Relaxed structures: GaAl5As6

In GaAl5As6, one As atom in 12 (site 2 of 4) was replaced by Si, S or Sn. All runs used one cell of 24 atoms, in which the atoms and the lattice relaxed.

GaAl5As6 (Pmm2), relaxed in revPBE+D3(BJ) (CP2K):
{"group": "Pmm2", "cell": {"a": 3.977, "b": 11.94, "c": 5.618}, "sites": [["Al", "1a", 0, 0, 0.9998], ["Al", "2g", 0, 0.3327, 0], ["Al", "2h", 0.5, 0.1663, 0.4999], ["As", "1b", 0, 0.5, 0.7536], ["As", "1c", 0.5, 0, 0.2495], ["As", "2g", 0, 0.1664, 0.7496], ["As", "2h", 0.5, 0.3322, 0.2489], ["Ga", "1d", 0.5, 0.5, 0.5001]]}

Si substituting for As (site 2 of 4) in GaAl5As6 (Pmm2), 1 in 12, relaxed in PBEsol (GPAW):
{"group": "Amm2", "cell": {"a": 12.023, "b": 8.007, "c": 11.463}, "sites": [["Al", "2a", 0, 0, 0.0004], ["Al", "2a", 0, 0, 0.4987], ["Al", "4c", 0.3338, 0, 0.0006], ["Al", "4c", 0.3346, 0, 0.5006], ["Al", "8f", 0.1668, 0.2492, 0.7494], ["As", "2b", 0.5, 0, 0.1268], ["As", "4c", 0.1659, 0, 0.6245], ["As", "4c", 0.1666, 0, 0.1255], ["As", "4d", 0, 0.2495, 0.8749], ["As", "8f", 0.3325, 0.2498, 0.3754], ["Ga", "4e", 0.5, 0.2422, 0.7497], ["Si", "2b", 0.5, 0, 0.6232]]}

Si substituting for As (site 2 of 4) in GaAl5As6 (Pmm2), 1 in 12, relaxed in revPBE+D3(BJ) (CP2K):
{"group": "Amm2", "cell": {"a": 11.89, "b": 7.918, "c": 11.341}, "sites": [["Al", "2a", 0, 0, 0.0007], ["Al", "2a", 0, 0, 0.4981], ["Al", "4c", 0.3339, 0, 0.0019], ["Al", "4c", 0.3342, 0, 0.4996], ["Al", "8f", 0.1666, 0.2486, 0.7494], ["As", "2b", 0.5, 0, 0.1283], ["As", "4c", 0.1658, 0, 0.6238], ["As", "4c", 0.1663, 0, 0.1261], ["As", "4d", 0, 0.249, 0.8749], ["As", "8f", 0.3319, 0.249, 0.8757], ["Ga", "4e", 0.5, 0.2371, 0.7498], ["Si", "2b", 0.5, 0, 0.6203]]}

S substituting for As (site 2 of 4) in GaAl5As6 (Pmm2), 1 in 12, relaxed in PBEsol (GPAW):
{"group": "Amm2", "cell": {"a": 11.987, "b": 8.081, "c": 11.306}, "sites": [["Al", "2a", 0, 0, 0.5012], ["Al", "2a", 0, 0, 0.999], ["Al", "4c", 0.3318, 0, 0.9992], ["Al", "4c", 0.3383, 0, 0.4989], ["Al", "8f", 0.1665, 0.2489, 0.2505], ["As", "2b", 0.5, 0, 0.1215], ["As", "4c", 0.1663, 0, 0.1256], ["As", "4c", 0.1707, 0, 0.6262], ["As", "4d", 0, 0.2493, 0.3764], ["As", "8f", 0.3341, 0.2499, 0.876], ["Ga", "4e", 0.5, 0.2437, 0.2489], ["S", "2b", 0.5, 0, 0.6219]]}

Sn substituting for As (site 2 of 4) in GaAl5As6 (Pmm2), 1 in 12, relaxed in PBEsol (GPAW):
{"group": "Amm2", "cell": {"a": 12.102, "b": 8.028, "c": 11.598}, "sites": [["Al", "2a", 0, 0, 0.4963], ["Al", "2a", 0, 0, 0], ["Al", "4c", 0.3206, 0, 0.494], ["Al", "4c", 0.3322, 0, 0.0024], ["Al", "8f", 0.165, 0.2486, 0.7484], ["As", "2b", 0.5, 0, 0.1267], ["As", "4c", 0.1611, 0, 0.625], ["As", "4c", 0.1655, 0, 0.1256], ["As", "4d", 0, 0.2489, 0.8745], ["As", "8f", 0.3282, 0.2482, 0.8755], ["Ga", "4e", 0.5, 0.2464, 0.2591], ["Sn", "2b", 0.5, 0, 0.62]]}

Sn substituting for As (site 2 of 4) in GaAl5As6 (Pmm2), 1 in 12, relaxed in revPBE+D3(BJ) (CP2K):
{"group": "Amm2", "cell": {"a": 11.982, "b": 7.944, "c": 11.476}, "sites": [["Al", "2a", 0, 0, 0.4969], ["Al", "2a", 0, 0, 0.9993], ["Al", "4c", 0.3201, 0, 0.496], ["Al", "4c", 0.331, 0, 0.0005], ["Al", "8f", 0.1645, 0.2495, 0.7483], ["As", "2b", 0.5, 0, 0.1223], ["As", "4c", 0.1604, 0, 0.626], ["As", "4c", 0.1652, 0, 0.1249], ["As", "4d", 0, 0.2496, 0.8747], ["As", "8f", 0.3272, 0.25, 0.8756], ["Ga", "4e", 0.5, 0.2395, 0.2598], ["Sn", "2b", 0.5, 0, 0.6221]]}
